Relaxed structures: FeSeO4

The amount of N in FeSeO4 was varied, by putting it in place of one O atom (site 1 of 3) in cells of 48, 24 and 12 atoms. In each cell the atoms and the lattice relaxed.

FeSeO4 (Pmn21), spin-polarized, not the ground state, relaxed in r2SCAN:
{"group": "Pmn2_1", "cell": {"a": 6.057, "b": 4.944, "c": 4.803}, "sites": [["Fe", "2a", 0, 0.9326, 0.0039], ["O", "2a", 0, 0.3113, 0.2213], ["O", "2a", 0, 0.6569, 0.6677], ["O", "4b", 0.2124, 0.1707, 0.6988], ["Se", "2a", 0, 0.3443, 0.5606]]}

FeSeO4 (Pmn21), spin-polarized, not the ground state, relaxed in HISS:
{"group": "Pmn2_1", "cell": {"a": 6.098, "b": 4.957, "c": 4.825}, "sites": [["Fe", "2a", 0, 0.9307, 0.0029], ["O", "2a", 0, 0.3088, 0.2302], ["O", "2a", 0, 0.6451, 0.6674], ["O", "4b", 0.2079, 0.1716, 0.6944], ["Se", "2a", 0, 0.3394, 0.5619]]}

N substituting for O (site 1 of 3) in FeSeO4 (Pmn21), 3.12% N, spin-polarized, not the ground state, relaxed in r2SCAN:
48
Lattice="-6.0316 -4.9516 -4.7679 6.0316 4.9777 -4.795 6.0316 -4.9777 4.795" pbc="T T T"
Fe 2.987 0.349 -7.147
O 0 -1.649 -6.41
O 1.275 0.83 -6.227
O 3.024 -1.543 -6.115
Fe 0 -0.265 -4.822
Fe 6.032 -0.34 -4.734
Fe 6.032 4.652 -4.739
Se 2.996 -1.701 -4.487
O -3.008 -3.24 -3.958
O 3.008 -3.24 -3.958
O 2.995 1.724 -3.985
O -4.283 -5.805 -3.801
O -1.716 -5.795 -3.82
O 1.716 -5.795 -3.82
O 4.283 -5.805 -3.801
O 1.7 -0.847 -3.841
O 4.266 -0.814 -3.821
O 0 -3.48 -3.723
O 6.032 -3.428 -3.707
O 6.032 1.549 -3.742
Fe 3.045 -4.628 -2.352
Fe 3.019 0.332 -2.373
Fe 9.044 0.332 -2.373
Se 0 -3.286 -2.099
Se 6.032 -3.173 -2.068
Se 6.032 1.751 -2.119
O 0 -1.741 -1.59
O 0 -6.686 -1.534
N 6.032 -1.624 -1.528
O -1.288 -4.136 -1.428
O 1.288 -4.136 -1.428
O 4.757 -4.147 -1.432
O 1.287 0.834 -1.431
O 4.744 0.914 -1.428
O 7.319 0.914 -1.428
O 3.008 -6.521 -1.32
O 2.991 -1.537 -1.335
O 9.072 -1.537 -1.335
Fe 6.032 -0.395 -0.117
Se 3.036 -6.678 0.308
Se 3.033 -1.711 0.291
Se 9.03 -1.711 0.291
O 3.036 -3.253 0.81
O 1.765 -5.791 0.974
O 4.332 -5.824 0.954
O 6.032 -3.419 1.083
Se 6.032 -3.276 2.711
O 4.745 -4.143 3.364

N substituting for O (site 1 of 3) in FeSeO4 (Pmn21), 3.12% N, spin-polarized, not the ground state, relaxed in PBEsol:
48
Lattice="-5.9521 -4.944 -4.7269 5.9521 4.9592 -4.7426 5.9521 -4.9592 4.7426" pbc="T T T"
Fe 2.944 0.322 -7.078
O 0 -1.616 -6.31
O 1.292 0.807 -6.16
O 2.981 -1.544 -6.105
Fe 0 -0.248 -4.794
Fe 5.952 -0.333 -4.692
Fe 5.952 4.674 -4.701
Se 2.949 -1.741 -4.453
O -2.98 -3.305 -3.886
O 2.98 -3.305 -3.886
O 2.953 1.647 -3.915
O -4.274 -5.799 -3.764
O -1.685 -5.78 -3.768
O 1.685 -5.78 -3.768
O 4.274 -5.799 -3.764
O 1.642 -0.847 -3.795
O 4.233 -0.814 -3.78
O 0 -3.44 -3.709
O 5.952 -3.428 -3.729
O 5.952 1.523 -3.737
Fe 2.984 0.312 -2.366
Fe 8.92 0.312 -2.366
Fe 3.008 -4.637 -2.335
Se 0 -3.234 -2.068
Se 5.952 -3.114 -2.066
Se 5.952 1.755 -2.091
O 0 -6.594 -1.498
O 0 -1.672 -1.513
N 5.952 -1.54 -1.542
O 2.971 -6.504 -1.362
O 4.66 -4.152 -1.417
O -1.301 -4.122 -1.392
O 1.301 -4.122 -1.392
O 2.953 -1.532 -1.37
O 8.951 -1.532 -1.37
O 1.301 0.828 -1.418
O 4.638 0.901 -1.401
O 7.266 0.901 -1.401
Fe 5.952 -0.382 -0.061
Se 3.003 -6.7 0.29
Se 2.981 -1.742 0.28
Se 8.923 -1.742 0.28
O 2.999 -3.312 0.828
O 4.31 -5.806 0.948
O 1.719 -5.774 0.962
O 5.952 -3.398 1.012
Se 5.952 -3.22 2.665
O 4.651 -4.131 3.325

N substituting for O (site 1 of 3) in FeSeO4 (Pmn21), 3.12% N, spin-polarized, not the ground state, relaxed in r2SCAN+rVV10:
48
Lattice="-6.0026 -4.9193 -4.7392 6.0026 4.9431 -4.764 6.0026 -4.9431 4.764" pbc="T T T"
Fe 2.97 0.342 -7.096
O 0 -1.609 -6.375
O 1.273 0.838 -6.182
O 3.007 -1.547 -6.093
Fe 0 -0.254 -4.795
Fe 6.003 -0.341 -4.692
Fe 6.003 4.62 -4.709
Se 2.976 -1.708 -4.463
O 2.978 1.68 -3.963
O -2.995 -3.25 -3.939
O 2.995 -3.25 -3.939
O -4.269 -5.783 -3.773
O -1.704 -5.771 -3.785
O 1.704 -5.771 -3.785
O 4.269 -5.783 -3.773
O 1.681 -0.858 -3.811
O 4.244 -0.821 -3.794
O 0 -3.438 -3.704
O 6.003 -3.402 -3.702
O 6.003 1.546 -3.728
Fe 3.008 0.325 -2.356
Fe 8.998 0.325 -2.356
Fe 3.032 -4.601 -2.332
Se 0 -3.248 -2.079
Se 6.003 -3.125 -2.064
Se 6.003 1.755 -2.104
O 0 -1.7 -1.569
N 6.003 -1.569 -1.557
O 0 -6.613 -1.53
O -1.287 -4.097 -1.407
O 1.287 -4.097 -1.407
O 4.729 -4.105 -1.418
O 1.285 0.839 -1.419
O 4.713 0.927 -1.408
O 7.292 0.927 -1.408
O 2.996 -6.49 -1.329
O 2.976 -1.541 -1.339
O 9.029 -1.541 -1.339
Fe 6.003 -0.381 -0.097
Se 3.026 -6.651 0.301
Se 3.018 -1.717 0.288
Se 8.987 -1.717 0.288
O 3.024 -3.263 0.801
O 1.758 -5.764 0.97
O 4.321 -5.801 0.953
O 6.003 -3.38 1.06
Se 6.003 -3.237 2.69
O 4.717 -4.104 3.345

N substituting for O (site 1 of 3) in FeSeO4 (Pmn21), 3.12% N, spin-polarized, not the ground state, relaxed in HISS:
48
Lattice="-6.0729 -4.9534 -4.7828 6.0729 4.9915 -4.8225 6.0729 -4.9915 4.8225" pbc="T T T"
Fe 3.012 0.39 -7.183
O 0 -1.699 -6.422
O 1.259 0.87 -6.261
O 3.045 -1.519 -6.101
Fe 0 -0.281 -4.812
Fe 6.073 -0.334 -4.773
Fe 6.073 4.656 -4.771
Se 3.029 -1.67 -4.501
O -3.034 -3.183 -3.986
O 3.034 -3.183 -3.986
O 3.008 1.796 -3.997
O -1.711 -5.805 -3.901
O 1.711 -5.805 -3.901
O 1.756 -0.844 -3.869
O 4.284 -0.818 -3.854
O -4.256 -5.798 -3.839
O 4.256 -5.798 -3.839
O 0 -3.54 -3.718
O 6.073 -3.416 -3.652
O 6.073 1.555 -3.708
Fe 3.061 -4.602 -2.36
Fe 3.029 0.345 -2.389
Fe 9.117 0.345 -2.389
Se 0 -3.323 -2.121
Se 6.073 1.734 -2.114
Se 6.073 -3.218 -2.043
O 0 -1.799 -1.636
O 0 -6.75 -1.526
O -1.268 -4.137 -1.46
O 1.268 -4.136 -1.46
N 6.073 -1.685 -1.464
O 4.814 -4.122 -1.438
O 1.266 0.843 -1.442
O 4.818 0.896 -1.445
O 7.328 0.896 -1.445
O 3.028 -6.51 -1.278
O 3.015 -1.545 -1.31
O 9.13 -1.545 -1.31
Fe 6.073 -0.433 -0.162
Se 3.044 -6.661 0.322
Se 3.068 -1.691 0.288
Se 9.077 -1.691 0.288
O 3.065 -3.195 0.825
O 1.789 -5.809 0.969
O 4.316 -5.835 0.954
O 6.073 -3.441 1.149
Se 6.073 -3.309 2.747
O 4.807 -4.148 3.38

N substituting for O (site 1 of 3) in FeSeO4 (Pmn21), 6.25% N, spin-polarized, not the ground state, relaxed in r2SCAN:
24
Lattice="0 4.9465 4.7266 0 -5.0184 4.8014 6.0037 -0.0359 4.764" pbc="T T T"
Se 0 1.73 2.675
O 0 -1.719 3.205
N 0 3.276 3.236
O 1.276 0.781 3.325
Fe 0 4.55 4.602
Fe 0 -0.333 4.769
Se 3.008 -1.757 5.061
O 3.001 -3.291 5.597
O 3.003 1.691 5.56
O 1.74 -0.872 5.732
O 4.301 -0.888 5.703
O 1.702 4.095 5.666
O 0 -3.573 5.848
O 0 1.511 5.81
Fe 2.974 -4.715 7.201
Fe 3.029 0.268 7.163
Se 0 1.683 7.434
O 4.719 -4.16 8.145
O 4.727 0.745 8.089
O 1.285 0.822 8.107
O 3.035 -1.626 8.199
O 2.968 3.356 8.162
Se 2.996 -1.793 9.825
O 4.263 -0.908 10.496

N substituting for O (site 1 of 3) in FeSeO4 (Pmn21), 6.25% N, spin-polarized, not the ground state, relaxed in PBEsol:
24
Lattice="0 4.9384 4.7037 0 -4.9866 4.7534 5.9444 -0.0241 4.7286" pbc="T T T"
Se 0 1.797 2.664
O 0 -1.672 3.172
N 0 3.35 3.238
O 1.289 0.772 3.316
Fe 0 -0.31 4.689
Fe 0 4.577 4.663
Se 2.963 -1.768 5.014
O 2.968 1.636 5.545
O 2.976 -3.327 5.569
O 1.667 -0.871 5.676
O 4.247 -0.863 5.697
O 0 1.505 5.722
O 1.697 4.1 5.672
O 0 -3.513 5.771
Fe 2.935 -4.689 7.134
Fe 3.01 0.274 7.109
Se 0 1.696 7.367
O 4.656 0.748 8.045
O 1.314 0.84 8.048
O 4.631 -4.122 8.073
O 2.98 -1.595 8.095
O 2.964 3.368 8.071
Se 2.981 -1.793 9.743
O 4.277 -0.895 10.404

N substituting for O (site 1 of 3) in FeSeO4 (Pmn21), 6.25% N, spin-polarized, not the ground state, relaxed in r2SCAN+rVV10:
24
Lattice="0 4.9168 4.7032 0 -4.9822 4.7713 5.9741 -0.0327 4.7373" pbc="T T T"
Se 0 1.741 2.661
O 0 -1.676 3.175
N 0 3.289 3.202
O 1.274 0.789 3.315
Fe 0 4.54 4.597
Fe 0 -0.325 4.743
Se 2.993 -1.76 5.03
O 2.99 1.651 5.526
O 2.984 -3.298 5.56
O 1.724 -0.878 5.702
O 4.282 -0.894 5.685
O 1.692 4.055 5.65
O 0 -3.536 5.803
O 0 1.515 5.765
Fe 3.013 0.265 7.128
Fe 2.962 -4.685 7.162
Se 0 1.693 7.389
O 4.688 -4.11 8.102
O 3.017 -1.622 8.141
O 1.286 0.84 8.068
O 4.7 0.756 8.052
O 2.957 3.327 8.107
Se 2.981 -1.793 9.767
O 4.251 -0.911 10.439

N substituting for O (site 1 of 3) in FeSeO4 (Pmn21), 6.25% N, spin-polarized, not the ground state, relaxed in HISS:
24
Lattice="0 4.9402 4.7265 0 -5.0312 4.8214 6.0465 -0.0455 4.774" pbc="T T T"
Se 0 1.683 2.676
N 0 3.232 3.211
O 0 -1.775 3.261
O 1.261 0.801 3.318
Fe 0 4.481 4.541
Fe 0 -0.342 4.817
Se 3.051 -1.745 5.064
O 3.029 -3.246 5.607
O 4.367 -0.928 5.641
O 3.017 1.74 5.56
O 1.68 4.058 5.593
O 1.831 -0.861 5.735
O 0 -3.613 5.897
O 0 1.495 5.899
Fe 2.998 -4.702 7.226
Fe 3.049 0.284 7.179
Se 0 1.652 7.494
O 1.251 0.795 8.142
O 4.786 0.756 8.092
O 4.795 -4.191 8.189
O 3.07 -1.645 8.241
O 2.977 3.341 8.194
Se 2.996 -1.791 9.838
O 4.215 -0.907 10.509

N substituting for O (site 1 of 3) in FeSeO4 (Pmn21), 12.5% N, spin-polarized, not the ground state, relaxed in r2SCAN:
12
Lattice="0 0.0675 -4.7258 0 -5.0418 0.07 -5.9575 0 0" pbc="T T T"
Se -2.979 -1.67 -4.431
O -2.979 -3.193 -3.867
O -4.257 -0.77 -3.788
O -1.7 -0.77 -3.788
O 0 -3.523 -3.619
Fe -2.979 -4.684 -2.273
Se 0 -3.228 -1.999
N 0 -1.687 -1.435
O -4.686 -4.182 -1.338
O -1.271 -4.182 -1.338
O -2.979 -1.574 -1.329
Fe 0 -0.362 -0.137

N substituting for O (site 1 of 3) in FeSeO4 (Pmn21), 12.5% N, spin-polarized, not the ground state, relaxed in PBEsol:
12
Lattice="0 0.0469 -4.711 0 -5.0261 0.048 -5.9135 0 0" pbc="T T T"
Se -2.957 -1.7 -4.415
O -2.957 -3.247 -3.86
O 0 -3.507 -3.664
O -4.237 -0.786 -3.749
O -1.677 -0.786 -3.749
Fe -2.957 -4.696 -2.298
Se 0 -3.205 -2.03
O -4.623 -4.182 -1.366
O -1.291 -4.182 -1.366
N 0 -1.669 -1.41
O -2.957 -1.554 -1.346
Fe 0 -0.346 -0.127

N substituting for O (site 1 of 3) in FeSeO4 (Pmn21), 12.5% N, spin-polarized, not the ground state, relaxed in r2SCAN+rVV10:
12
Lattice="0 0.059 -4.7009 0 -5.0115 0.061 -5.9267 0 0" pbc="T T T"
Se -2.963 -1.685 -4.41
O -2.963 -3.211 -3.85
O -4.24 -0.787 -3.762
O -1.687 -0.787 -3.762
O 0 -3.498 -3.618
Fe -2.963 -4.664 -2.269
Se 0 -3.194 -1.998
N 0 -1.651 -1.449
O -4.655 -4.146 -1.332
O -1.271 -4.146 -1.332
O -2.963 -1.578 -1.333
Fe 0 -0.35 -0.126

N substituting for O (site 1 of 3) in FeSeO4 (Pmn21), 12.5% N, spin-polarized, not the ground state, relaxed in HISS:
12
Lattice="0 0.1019 -4.7163 0 -5.0199 0.1069 -5.9935 0 0" pbc="T T T"
Se -2.997 -1.612 -4.431
O -2.997 -3.098 -3.854
O -4.266 -0.74 -3.821
O -1.728 -0.74 -3.821
O 0 -3.522 -3.528
Fe -2.997 -4.614 -2.227
Se 0 -3.224 -1.934
N 0 -1.688 -1.421
O -4.753 -4.145 -1.284
O -1.24 -4.145 -1.284
O -2.997 -1.573 -1.312
Fe 0 -0.376 -0.143
